Relaxed structures: Cs2In2As2O

In Cs2In2As2O, one As atom in 8 was replaced by S, Se or Te. All runs used one cell of 28 atoms, in which the atoms and the lattice relaxed.

S substituting for As in Cs2In2As2O (C2/m), 1 in 8, relaxed in r2SCAN:
28
Lattice="0 -8.9518 0 4.3714 -4.4759 -7.2407 8.7101 -4.4759 7.179" pbc="T T T"
Cs 3.688 -11.243 -4.952
Cs 3.688 -6.661 -4.952
Cs 7.126 -13.428 -2.314
Cs 7.229 -8.952 -2.329
As 10.204 -15.652 -1.799
As 10.204 -11.203 -1.799
As 3.657 -8.952 -1.81
S 3.714 -4.476 -1.562
In 11.03 -8.952 -0.556
In 11.064 -13.428 -0.527
In 4.502 -11.116 -0.47
In 4.502 -6.787 -0.47
O 6.53 -11.27 -0.089
O 6.53 -6.634 -0.089
O 0.059 -4.476 -0.085
O 13.059 -8.952 -0.031
In 8.575 -11.209 0.409
In 2.016 -8.952 0.418
In 8.575 -6.694 0.409
In 2.017 -4.476 0.581
As 9.445 -13.428 1.693
As 9.393 -8.952 1.66
As 2.881 -6.733 1.705
As 2.881 -2.219 1.705
Cs 5.91 -4.476 2.251
Cs 5.91 -8.952 2.352
Cs 9.376 -11.147 4.893
Cs 9.376 -6.756 4.893

S substituting for As in Cs2In2As2O (C2/m), 1 in 8, relaxed in PBEsol:
28
Lattice="0 -8.8798 0 4.3379 -4.4399 -7.0805 8.654 -4.4399 7.0266" pbc="T T T"
O 4.309 -4.44 -7.031
Cs 3.664 -11.154 -4.868
Cs 3.664 -6.606 -4.868
Cs 7.073 -13.32 -2.241
Cs 7.172 -8.88 -2.245
As 10.122 -15.525 -1.809
As 10.122 -11.114 -1.809
As 3.615 -8.88 -1.821
S 3.681 -4.44 -1.558
In 10.938 -8.88 -0.553
In 10.975 -13.32 -0.523
In 4.457 -11.026 -0.466
In 4.457 -6.734 -0.466
O 6.487 -11.182 -0.091
O 6.487 -6.577 -0.091
O 0.063 -4.44 -0.1
In 8.531 -11.12 0.415
In 2.015 -8.88 0.425
In 8.531 -6.639 0.415
In 2.018 -4.44 0.582
As 9.395 -13.32 1.715
As 9.339 -8.88 1.677
As 2.874 -6.68 1.726
As 2.874 -2.2 1.726
Cs 5.876 -4.44 2.179
Cs 5.881 -8.88 2.277
Cs 9.306 -11.061 4.813
Cs 9.306 -6.698 4.813

Se substituting for As in Cs2In2As2O (C2/m), 1 in 8, relaxed in r2SCAN:
28
Lattice="0 -8.9886 0 4.3821 -4.4943 -7.2445 8.7372 -4.4943 7.1858" pbc="T T T"
Cs 3.694 -11.274 -4.972
Cs 3.694 -6.703 -4.972
Cs 7.207 -13.483 -2.301
Cs 7.257 -8.989 -2.327
As 10.234 -15.723 -1.784
As 10.234 -11.243 -1.784
As 3.668 -8.989 -1.811
Se 3.72 -4.494 -1.69
In 11.084 -13.483 -0.519
In 4.529 -11.124 -0.455
In 11.062 -8.989 -0.544
In 4.529 -6.854 -0.455
O 6.554 -11.289 -0.071
O 6.554 -6.688 -0.071
O 0.035 -4.494 -0.051
O 13.1 -8.989 -0.049
In 8.601 -11.245 0.424
In 2.016 -8.989 0.421
In 8.601 -6.732 0.424
In 2.002 -4.494 0.591
As 9.455 -13.483 1.693
As 9.428 -8.989 1.672
As 2.885 -6.765 1.697
As 2.885 -2.223 1.697
Cs 5.918 -4.494 2.242
Cs 5.947 -8.989 2.373
Cs 9.387 -11.211 4.901
Cs 9.387 -6.766 4.901

Se substituting for As in Cs2In2As2O (C2/m), 1 in 8, relaxed in PBEsol:
28
Lattice="0 -8.9133 0 4.3484 -4.4567 -7.0834 8.681 -4.4567 7.0326" pbc="T T T"
Cs 3.671 -11.182 -4.888
Cs 3.671 -6.644 -4.888
Cs 7.15 -13.37 -2.226
Cs 7.198 -8.913 -2.244
As 10.151 -15.59 -1.795
As 10.151 -11.15 -1.795
As 3.627 -8.913 -1.822
Se 3.682 -4.457 -1.688
In 10.995 -13.37 -0.514
In 4.484 -11.031 -0.452
In 10.97 -8.913 -0.542
In 4.484 -6.796 -0.452
O 6.512 -11.203 -0.074
O 6.512 -6.624 -0.074
O 0.039 -4.457 -0.063
O 13.006 -8.913 -0.029
In 8.557 -11.152 0.43
In 2.015 -8.913 0.426
In 8.557 -6.674 0.43
In 2.004 -4.457 0.593
As 9.406 -13.37 1.715
As 9.376 -8.913 1.691
As 2.878 -6.711 1.718
As 2.878 -2.202 1.718
Cs 5.885 -4.457 2.17
Cs 5.916 -8.913 2.299
Cs 9.317 -11.119 4.822
Cs 9.317 -6.708 4.822

Te substituting for As in Cs2In2As2O (C2/m), 1 in 8, relaxed in r2SCAN:
28
Lattice="0 -9.0484 0 4.4 -4.5242 -7.2786 8.7846 -4.5242 7.2267" pbc="T T T"
Cs 3.701 -11.3 -5.062
Cs 3.701 -6.797 -5.062
Cs 7.362 -13.573 -2.29
Cs 7.292 -9.048 -2.327
Te 3.753 -4.524 -1.864
As 10.283 -15.842 -1.764
As 10.283 -11.303 -1.764
As 3.683 -9.048 -1.802
In 11.118 -13.573 -0.518
In 11.117 -9.048 -0.524
In 4.573 -11.135 -0.413
In 4.573 -6.962 -0.413
O 6.595 -11.304 -0.027
O 6.595 -6.793 -0.027
In 8.647 -11.299 0.45
In 2.011 -9.048 0.435
In 8.647 -6.797 0.45
In 1.982 -4.524 0.603
As 9.473 -13.573 1.685
As 9.498 -9.048 1.698
As 2.887 -6.824 1.697
As 2.887 -2.224 1.697
Cs 5.932 -4.524 2.239
Cs 6.019 -9.048 2.415
Cs 9.404 -11.331 4.929
Cs 9.404 -6.765 4.929
O 8.78 -9.048 7.222
O 8.771 -4.524 7.19

Te substituting for As in Cs2In2As2O (C2/m), 1 in 8, relaxed in PBEsol:
28
Lattice="0 -8.9703 0 4.3666 -4.4851 -7.1142 8.7264 -4.4851 7.0686" pbc="T T T"
Cs 3.68 -11.206 -4.974
Cs 3.68 -6.735 -4.974
Cs 7.293 -13.455 -2.207
Cs 7.235 -8.97 -2.246
Te 3.708 -4.485 -1.86
As 10.196 -15.704 -1.776
As 10.196 -11.207 -1.776
As 3.645 -8.97 -1.813
In 11.027 -13.455 -0.517
In 11.023 -8.97 -0.523
In 4.528 -11.042 -0.413
In 4.528 -6.898 -0.413
O 6.552 -11.226 -0.03
O 6.552 -6.715 -0.03
In 2.011 -8.97 0.435
In 8.603 -11.204 0.456
In 8.603 -6.737 0.456
In 1.985 -4.485 0.602
As 9.427 -13.455 1.708
As 9.444 -8.97 1.717
As 2.878 -6.766 1.716
As 2.878 -2.204 1.716
Cs 5.902 -4.485 2.163
Cs 5.985 -8.97 2.346
Cs 9.333 -11.23 4.848
Cs 9.333 -6.711 4.848
O 8.727 -8.97 7.049
O 8.71 -4.485 7.035
